Relaxed structures: La4RhPd

One point defect at a time was put into La4RhPd: Pd vacancy; La vacancy; O interstitial. The perfect cell has 24 atoms. Its lattice was held, and the atoms relaxed.

La4RhPd (P4/mcc), relaxed in PBEsol:
{"group": "P4/mcc", "cell": {"a": 7.156, "c": 6.293}, "sites": [["La", "8m", 0.1722, 0.3175, 0], ["Pd", "2c", 0.5, 0.5, 0.25], ["Rh", "2a", 0, 0, 0.25]]}

A neutral Pd vacancy in La4RhPd (P4/mcc), 24-atom cell, relaxed in r2SCAN:
{"group": "I422", "cell": {"a": 10.193, "c": 13.313}, "sites": [["La", "16k", 0.0649, 0.2533, 0.375], ["La", "16k", 0.0666, 0.2582, 0.8752], ["Pd", "2a", 0, 0, 0], ["Pd", "4e", 0, 0, 0.2415], ["Rh", "4c", 0, 0.5, 0], ["Rh", "4d", 0, 0.5, 0.25]]}

A neutral Pd vacancy in La4RhPd (P4/mcc), 24-atom cell, relaxed in PBEsol:
{"group": "I422", "cell": {"a": 10.12, "c": 12.585}, "sites": [["La", "16k", 0.072, 0.2512, 0.375], ["La", "16k", 0.0757, 0.2588, 0.8756], ["Pd", "2a", 0, 0, 0], ["Pd", "4e", 0, 0, 0.2354], ["Rh", "4c", 0, 0.5, 0], ["Rh", "4d", 0, 0.5, 0.25]]}

A neutral La vacancy in La4RhPd (P4/mcc), 24-atom cell, relaxed in r2SCAN:
23
Lattice="7.2076 0 6.6567 0 7.2076 6.6567 -7.2076 0 6.6567" pbc="T T T"
La -1.949 1.217 6.657
La 1.616 2.225 6.657
La -1.059 4.844 6.657
Pd -3.632 3.7 8.076
Pd 3.636 3.743 8.145
Rh -0.143 6.953 8.754
La -5.364 1.451 9.66
La -1.706 2.292 9.938
La 4.736 5.935 9.901
La 5.502 2.292 10.032
La 1.243 4.926 10.066
La -2.471 5.935 10.069
La 1.843 1.451 10.31
Pd -3.572 3.743 11.825
Rh 0.055 6.989 11.756
Pd 3.575 3.7 11.894
La -1.263 1.317 13.313
La -0.972 4.821 13.313
La -4.998 6.087 13.313
La 2.529 6.126 13.313
Rh 0.055 6.989 14.87
La 1.243 4.926 16.56
Rh -0.143 6.953 17.873

A neutral La vacancy in La4RhPd (P4/mcc), 24-atom cell, relaxed in PBEsol:
23
Lattice="7.1562 0 6.2926 0 7.1562 6.2926 -7.1562 0 6.2926" pbc="T T T"
La -2.037 1.156 6.293
La 5.383 1.422 6.293
La 1.414 2.246 6.293
La -1.149 4.782 6.293
Pd -3.652 3.75 7.72
Pd 3.584 3.488 7.922
Rh -0.032 6.914 7.894
La -5.241 1.459 8.851
La -1.461 2.304 9.314
La 1.197 4.912 9.439
La -2.398 6.022 9.473
La 5.695 2.304 9.564
La 1.915 1.459 10.027
Pd -3.572 3.488 10.955
Rh 0.042 6.958 11.004
Pd 3.504 3.75 11.157
La -0.943 4.688 12.585
La -4.7 5.848 12.585
La 2.413 6.157 12.585
Rh 0.042 6.958 14.166
La 1.197 4.912 15.731
La -2.398 6.022 15.697
Rh -0.032 6.914 17.276

A neutral O interstitial in La4RhPd (P4/mcc), 24-atom cell, relaxed in r2SCAN:
{"group": "F222", "cell": {"a": 13.313, "b": 14.415, "c": 14.415}, "sites": [["La", "16k", 0.1149, 0.0892, 0.9081], ["La", "16k", 0.1208, 0.151, 0.6605], ["La", "16k", 0.132, 0.0909, 0.4075], ["La", "16k", 0.1326, 0.1573, 0.1659], ["O", "4a", 0, 0, 0], ["Pd", "8f", 0, 0.2426, 0.5], ["Pd", "8h", 0.25, 0.25, 0.511], ["Rh", "8g", 0, 0, 0.2575], ["Rh", "8i", 0.25, 0.0073, 0.75]]}

A neutral O interstitial in La4RhPd (P4/mcc), 24-atom cell, relaxed in PBEsol:
{"group": "F222", "cell": {"a": 12.585, "b": 14.312, "c": 14.312}, "sites": [["La", "16k", 0.1177, 0.1567, 0.6641], ["La", "16k", 0.119, 0.0874, 0.9087], ["La", "16k", 0.1311, 0.0856, 0.4104], ["La", "16k", 0.1333, 0.1626, 0.168], ["O", "4a", 0, 0, 0], ["Pd", "8f", 0, 0.2449, 0.5], ["Pd", "8h", 0.25, 0.25, 0.5094], ["Rh", "8g", 0, 0, 0.2542], ["Rh", "8i", 0.25, 0.0072, 0.75]]}
